Relaxed structures: LuMn4Al8

Shear strain was applied to LuMn4Al8 between [110] and [001]. The strain is the decrease of the right angle between them, in hundredths of a radian. Indices refer to the conventional cell of the ordered crystal (I4/mmm). Only the atoms relaxed in the strained cells.

LuMn4Al8 (I4/mmm), relaxed in PBEsol (VASP):
{"group": "I4/mmm", "cell": {"a": 8.671, "c": 4.876}, "sites": [["Al", "8i", 0, 0.3401, 0], ["Al", "8j", 0, 0.2165, 0.5], ["Lu", "2a", 0, 0, 0], ["Mn", "8f", 0.25, 0.25, 0.25]]}

LuMn4Al8 (I4/mmm), +1.2% shear strain between [110] and [001], relaxed in PBEsol (VASP):
{"group": "C2/m", "cell": {"a": 4.876, "b": 12.262, "c": 6.571, "beta": 111.09}, "sites": [["Al", "8j", 0.1079, 0.3917, 0.2165], ["Al", "8j", 0.1683, 0.17, 0.3401], ["Lu", "2a", 0, 0, 0], ["Mn", "2c", 0, 0, 0.5], ["Mn", "2d", 0, 0.5, 0.5], ["Mn", "4e", 0.25, 0.25, 0]]}

LuMn4Al8 (I4/mmm), +2.4% shear strain between [110] and [001], relaxed in PBEsol (VASP):
{"group": "C2/m", "cell": {"a": 4.876, "b": 12.262, "c": 6.544, "beta": 110.49}, "sites": [["Al", "8j", 0.1075, 0.3917, 0.2165], ["Al", "8j", 0.1665, 0.1701, 0.3401], ["Lu", "2a", 0, 0, 0], ["Mn", "2c", 0, 0, 0.5], ["Mn", "2d", 0, 0.5, 0.5], ["Mn", "4e", 0.25, 0.25, 0]]}

LuMn4Al8 (I4/mmm), +3.6% shear strain between [110] and [001], relaxed in PBEsol (VASP):
{"group": "C2/m", "cell": {"a": 4.876, "b": 12.262, "c": 6.517, "beta": 109.89}, "sites": [["Al", "8j", 0.1072, 0.3917, 0.2165], ["Al", "8j", 0.1647, 0.1701, 0.34], ["Lu", "2a", 0, 0, 0], ["Mn", "2c", 0, 0, 0.5], ["Mn", "2d", 0, 0.5, 0.5], ["Mn", "4e", 0.25, 0.25, 0]]}
